Mg4TaPN6 (Cm)

Mg4TaPN6 was modelled from Mg2PN3 (Cmc21) by replacing 50% of the P by As in an ordered pattern, then replacing As by Ta.

The geometry is from r2SCAN (our DFT code, 500 eV cutoff) under symmetry constraints. Single-point runs followed with the hybrid HSE06 (our DFT code). Values from PBEsol (our DFT code) follow a separate relaxation.

Computing times, on virtual CPUs of a shared AMD EPYC server
Method | k-points | One run
r2SCAN (our DFT code) | 5×5×5 | 52 s on 1 CPU
PBEsol (our DFT code) | 5×5×5 | 38 s on 1 CPU
LAK (VASP) | 5×5×5 | not given
RS-DDH (our DFT code) | 3×3×3 | 61 s on 1 CPU
HSE06 (our DFT code) | 3×3×3 | 62 s on 1 CPU
RPA@r2SCAN (VASP) | n/a | not given
One run is the wall time to compute the 12-atom cell from scratch, at fixed geometry with those k-points, plus any analysis of its bands, orbitals and charges, which differs between methods. One run of RS-DDH (our DFT code) leaves out the run for its permittivity. Semilocal runs correct the energies, forces and stresses of HSE06 (our DFT code) for a coarse k-mesh, and a single run's time leaves them out. The RPA's time for a cell covers about twenty starts of its program, on the primitive cell and several k-meshes, which count as one run.

The formation energy's elemental references include orthorhombic P. The HSE06 k-mesh is coarse, which can put its gap about 0.05 eV off.

{"space_group": "Cm (No. 8)", "abc_angstrom": [5.76, 9.858, 5.095], "angles": [90, 90.53, 90], "sites": [["N", "2a", 0.6114, 0, 0.0871], ["N", "2a", 0.3469, 0, 0.652], ["N", "4b", 0.3235, 0.3433, 0.5698], ["N", "4b", 0.1984, 0.1394, 0.0741], ["Mg", "4b", 0.3432, 0.3295, 0.9807], ["Mg", "4b", 0.1666, 0.1629, 0.4824], ["Ta", "2a", 0.6521, 0, 0.4781], ["P", "2a", 0.3263, 0, 0.9812]]}

Mg has 4 N at 2.03 to 2.22 Å; Ta has 4 N at 1.89 to 2.00 Å; P has 4 N at 1.63 to 1.72 Å.

Property | r2SCAN | HSE06 | PBEsol
Band gap (eV) | 3.11 | 3.91 | 2.60
Formation energy (eV/atom) | −1.165 | n/a | −1.047
Volume per atom (Å³) | 12.05 | n/a | 12.07
Mean static permittivity | 9.1 | n/a | 9.6
Bulk modulus (GPa) | n/a | n/a | 139
Harmonic-mean hole mass (m_e) | 1.67 | 1.70 | 1.65

In r2SCAN the gap is nearly direct; the valence edge is mainly N p; the conduction edge is mainly Ta d.

At 0 K, r2SCAN finds no imaginary vibration at the zone centre. The RPA's numerical error is about 5 meV per atom in a crystal with a clear gap and 15 in one without, or at times three times that, so it doesn't resolve smaller differences. In RPA@r2SCAN (VASP), at the r2SCAN geometry, this crystal's formation energy from the elements is −1.071 eV/atom.